Crystal record: Pb2CuFeO3S (P4/nmm)

This crystal was built from Sr2CuFeO3S (P4/nmm) by replacing Sr by Pb.

Method
Structure relaxed by PBEsol in the program VASP. Also run on that structure: r2SCAN (GPAW). Relaxed separately: the machine-learned potential MACE-MPA-0.

Computing times, on virtual CPUs of a shared Intel Xeon server
Method | k-points | One run
PBEsol (VASP) | 9×9×2 | not given
r2SCAN (GPAW) | 9×9×2 | 27 min on 8 CPUs
MGGAC (VASP) | 9×9×2 | not given
HSE06 (VASP) | 5×5×1 | not given
MACE-MPA-0 | n/a | under 1 s on 1 CPU
PBEsol+DMFT (w2dynamics) | 10×10×2 | not given
One run is the wall time to compute the 16-atom cell from scratch, at fixed geometry with those k-points, plus any analysis of its bands, orbitals and charges, which differs between methods. DMFT's k-points and times are for primitive cells, which can have fewer atoms, and one run covers its bands and all the iterations of its loop.

A machine-learned potential finds that this structure, once disturbed, distorts and gains at least 9 meV per atom. The formation energy's elemental references include the S8 molecule. The density of states is a broadened average over interpolated bands, and can be 20% or more from the value at the Fermi level itself. Bulk Pb2CuFeO3S was computed with parallel spins. At its relaxed geometry under PBEsol, one antiparallel start ends within 15 meV per magnetic atom, so the true order is left open.

Structure
The crystal is tetragonal (P4/nmm). Its primitive cell in extended XYZ format, in Å:
16
Lattice="3.8474 0 0 0 3.8474 0 0 0 15.8735" pbc="T T T"
O 1.924 0 9.065
O 0 1.924 6.809
O 0 0 4.541
O 1.924 1.924 11.332
O 1.924 1.924 4.541
O 0 0 11.332
S 1.924 0 14.497
S 0 1.924 1.377
Fe 1.924 0 11.042
Fe 0 1.924 4.832
Cu 0 0 0
Cu 1.924 1.924 0
Pb 1.924 0 2.916
Pb 0 1.924 12.958
Pb 1.924 0 6.624
Pb 0 1.924 9.25

Properties
Formation energy (eV/atom): PBEsol gives −0.894
Spin moment per atom (μB): PBEsol gives 0.52, r2SCAN gives 0.60
Volume per atom (Å³): PBEsol gives 14.69, MACE-MPA-0 gives 16.05
Density of states within 0.4 eV of E_F (states/eV per atom): PBEsol gives 0.48, r2SCAN gives 0.32

It has no band gap in PBEsol, and the states at the Fermi level are mainly Fe d. Dynamical mean-field theory (PBEsol+DMFT in w2dynamics; U = 7.2 eV and J = 0.82 eV on Fe d; a static U of 8 eV on O p and 3 eV on S p) describes the paramagnet at 600 K. Such results depend on U and J, and a gap is typically 0.6 eV off. The paramagnet is an insulator, whose states are 19% Fe d just below the gap and 2% just above. It has a gap of about 1.1 eV and unscreened d moments of up to 4.6 μB.

Stability
At 0 K, MACE-MPA-0 finds it unstable, with imaginary vibration at the zone centre (down to 105i cm⁻¹).